Relaxed structures: Al2Ni

Films of Al2Ni with (11-20) faces were cut to different thicknesses. Each has the bulk's composition, and bare surfaces. The in-plane lattice was held at the bulk's, and all atoms relaxed.

The (11-20) surface of Al2Ni (P-3m1), 5.6 Å film, relaxed in PBE (CP2K):
12
Lattice="6.108 0 0 0 4.8536 0 0 0 17.1713" pbc="T T F"
Al 4.912 0.762 6.403
Al 1.196 4.092 6.403
Ni 3.054 2.427 6.77
Ni 3.054 0 7.775
Al 1.145 1.609 7.872
Al 4.963 3.245 7.872
Al 4.963 0.818 9.3
Al 1.145 4.035 9.3
Ni 3.054 2.427 9.396
Ni 3.054 0 10.401
Al 1.196 1.665 10.768
Al 4.912 3.189 10.768

The (11-20) surface of Al2Ni (P-3m1), 7.0 Å film, relaxed in PBE (CP2K):
15
Lattice="6.108 0 0 0 4.8536 0 0 0 18.5617" pbc="T T F"
Al 4.881 0.797 6.443
Al 1.227 4.056 6.443
Ni 3.054 2.427 6.737
Al 1.137 1.595 7.836
Al 4.971 3.259 7.836
Ni 3.054 0 7.87
Al 4.925 0.826 9.281
Ni 3.054 2.427 9.281
Al 1.183 4.028 9.281
Ni 3.054 0 10.691
Al 1.137 1.595 10.725
Al 4.971 3.259 10.725
Ni 3.054 2.427 11.825
Al 4.881 0.797 12.119
Al 1.227 4.056 12.119

The (11-20) surface of Al2Ni (P-3m1), 8.3 Å film, relaxed in PBEsol (VASP):
18
Lattice="6.053 0 0 0 4.8172 0 0 0 19.9522" pbc="T T F"
Al 4.815 0.782 6.427
Al 1.238 4.035 6.427
Ni 3.027 2.409 6.789
Al 1.135 1.584 7.841
Al 4.918 3.234 7.841
Ni 3.027 0 7.887
Al 4.877 0.823 9.269
Ni 3.027 2.409 9.332
Al 1.176 3.994 9.269
Ni 3.027 0 10.621
Al 1.176 1.585 10.683
Al 4.877 3.232 10.683
Al 4.918 0.825 12.111
Ni 3.027 2.409 12.065
Al 1.135 3.992 12.111
Ni 3.027 0 13.163
Al 1.238 1.627 13.525
Al 4.815 3.191 13.525

The (11-20) surface of Al2Ni (P-3m1), 8.3 Å film, relaxed in PBE (CP2K):
18
Lattice="6.108 0 0 0 4.8536 0 0 0 19.9522" pbc="T T F"
Al 4.888 0.784 6.415
Al 1.22 4.069 6.415
Ni 3.054 2.427 6.716
Al 1.145 1.608 7.822
Al 4.963 3.246 7.822
Ni 3.054 0 7.864
Al 4.933 0.822 9.268
Ni 3.054 2.427 9.317
Al 1.175 4.032 9.268
Ni 3.054 0 10.635
Al 1.175 1.605 10.684
Al 4.933 3.248 10.684
Al 4.963 0.819 12.13
Ni 3.054 2.427 12.088
Al 1.145 4.035 12.13
Ni 3.054 0 13.236
Al 1.22 1.643 13.537
Al 4.888 3.211 13.537

The (11-20) surface of Al2Ni (P-3m1), 9.7 Å film, relaxed in PBEsol (VASP):
21
Lattice="6.053 0 0 0 4.8172 0 0 0 21.3426" pbc="T T F"
Al 4.816 0.798 6.44
Al 1.237 4.019 6.44
Ni 3.027 2.409 6.832
Al 1.12 1.572 7.844
Al 4.933 3.245 7.844
Ni 3.027 0 7.904
Al 4.872 0.827 9.27
Ni 3.027 2.409 9.345
Al 1.181 3.99 9.27
Ni 3.027 0 10.671
Al 1.159 1.57 10.671
Al 4.894 3.247 10.671
Ni 3.027 2.409 11.998
Al 4.872 0.827 12.072
Al 1.181 3.99 12.072
Ni 3.027 0 13.439
Al 1.12 1.572 13.499
Al 4.933 3.245 13.499
Ni 3.027 2.409 14.511
Al 4.816 0.798 14.902
Al 1.237 4.019 14.902

The (11-20) surface of Al2Ni (P-3m1), 9.7 Å film, relaxed in PBE (CP2K):
21
Lattice="6.108 0 0 0 4.8536 0 0 0 21.3426" pbc="T T F"
Al 4.89 0.798 6.412
Al 1.218 4.056 6.412
Ni 3.054 2.427 6.754
Al 1.13 1.595 7.822
Al 4.978 3.258 7.822
Ni 3.054 0 7.864
Al 4.929 0.826 9.26
Ni 3.054 2.427 9.327
Al 1.179 4.028 9.26
Ni 3.054 0 10.671
Al 1.159 1.587 10.671
Al 4.949 3.267 10.671
Ni 3.054 2.427 12.016
Al 4.929 0.826 12.083
Al 1.179 4.028 12.083
Ni 3.054 0 13.479
Al 1.13 1.595 13.521
Al 4.978 3.258 13.521
Ni 3.054 2.427 14.589
Al 4.89 0.798 14.93
Al 1.218 4.056 14.93
